K2MgZrS4 (P2/m)

The starting structure is a calculated one from the Alexandria database (agm004829446).

The geometry is from HSE06 (our DFT code, 420 eV cutoff) under symmetry constraints. Single-point runs followed with G0W0@HSE06 (VASP). Values from r2SCAN (our DFT code) follow a separate relaxation.

Computing times, on virtual CPUs of a shared AMD EPYC server
Method | k-points | One run
HSE06 (our DFT code) | 4×7×4 | 51 s on 2 CPUs
r2SCAN (our DFT code) | 4×7×4 | 40 s on 1 CPU
mBJ (VASP) | 4×7×4 | not given
Hartree-Fock (our DFT code) | 3×4×3 | 84 s on 1 CPU
G0W0@HSE06 (VASP) | 2×4×2 | not given
evGW0@r2SCAN (VASP) | 2×3×2 | not given
One run is the wall time to compute the 8-atom cell from scratch, at fixed geometry with those k-points, plus any analysis of its bands, orbitals and charges, which differs between methods. Semilocal runs correct the energies, forces and stresses of Hartree-Fock (our DFT code) for a coarse k-mesh, and a single run's time leaves them out.

The G0W0@HSE06 gap is rough, as its basis and k-mesh aren't fully converged. The formation energy's elemental references include the S8 molecule.

The crystal is monoclinic (P2/m). Its primitive cell in extended XYZ format, in Å:
8
Lattice="6.6407 0 0.0012 0 3.8307 0 -2.2358 0 7.2566" pbc="T T T"
Mg -1.118 1.915 3.628
S 0.043 0 4.998
S 4.362 0 2.26
S 1.157 1.915 2.208
S 3.248 1.915 5.05
K 0 0 0
K 3.32 1.915 0.001
Zr 2.202 0 3.629

K has 6 S at 3.09 to 3.21 Å; Mg has 6 S at 2.63 to 2.68 Å; Zr has 6 S at 2.56 to 2.60 Å.

Method | Band gap (eV) | Formation energy (eV/atom) | Volume per atom (Å³) | Harmonic-mean electron mass (m_e)
HSE06 | 2.13 | −1.618 | 23.08 | n/a
G0W0@HSE06 | 2.90 | n/a | n/a | n/a
r2SCAN | 1.56 | −1.732 | 23.11 | 0.622

In HSE06 the gap is direct. The self-consistent evGW0@r2SCAN in the program VASP gives a band gap of 2.96 eV. Hartree-Fock typically makes a semiconductor's gap 5.9 eV too wide. Hartree-Fock in our DFT code disagrees on the band gap, giving 8.48 eV.

At 0 K, HSE06 finds no imaginary vibration at the zone centre.